Relaxed structures: NbWS4

One point defect at a time was put into NbWS4: S vacancy (next to 3 Nb); Nb vacancy; Nb-on-W antisite. The perfect cell has 24 atoms. Its lattice was held, and the atoms relaxed.

A neutral S vacancy (next to 3 Nb) in NbWS4 (P-6m2), 24-atom cell, relaxed in PBE+D3(BJ) (GPAW):
{"group": "P3m1", "cell": {"a": 6.448, "c": 11.987}, "sites": [["Nb", "1b", "1/3", "2/3", 0.0037], ["Nb", "3d", 0.3574, 0.1787, 0.0026], ["S", "1a", 0, 0, 0.1102], ["S", "1b", "1/3", "2/3", 0.3705], ["S", "1b", "1/3", "2/3", 0.629], ["S", "3d", 0.003, 0.5015, 0.867], ["S", "3d", 0.3327, 0.1663, 0.3704], ["S", "3d", 0.3333, 0.1666, 0.629], ["S", "3d", 0.5011, 0.0022, 0.1381], ["W", "1a", 0, 0, 0.4997], ["W", "3d", 0.0001, 0.5001, 0.4995]]}

A neutral Nb vacancy in NbWS4 (P-6m2), 24-atom cell, relaxed in PBE+D3(BJ) (GPAW):
{"group": "P-6m2", "cell": {"a": 6.448, "c": 11.987}, "sites": [["Nb", "3j", 0.0107, 0.5053, 0], ["S", "2g", 0, 0, 0.3709], ["S", "2i", "2/3", "1/3", 0.1298], ["S", "6n", 0.1698, 0.3397, 0.1328], ["S", "6n", 0.5002, 0.0004, 0.3709], ["W", "1f", "2/3", "1/3", 0.5], ["W", "3k", 0.1667, 0.3334, 0.5]]}

A neutral Nb-on-W antisite in NbWS4 (P-6m2), 24-atom cell, relaxed in PBE+D3(BJ) (GPAW):
{"group": "P-6m2", "cell": {"a": 6.448, "c": 11.987}, "sites": [["Nb", "1b", 0, 0, 0.5], ["Nb", "1c", "1/3", "2/3", 0], ["Nb", "3j", 0.3334, 0.1667, 0], ["S", "2g", 0, 0, 0.1325], ["S", "2h", "1/3", "2/3", 0.3719], ["S", "6n", 0.0001, 0.5001, 0.1328], ["S", "6n", 0.3385, 0.1692, 0.3701], ["W", "3k", 0.5009, 0.0019, 0.5]]}
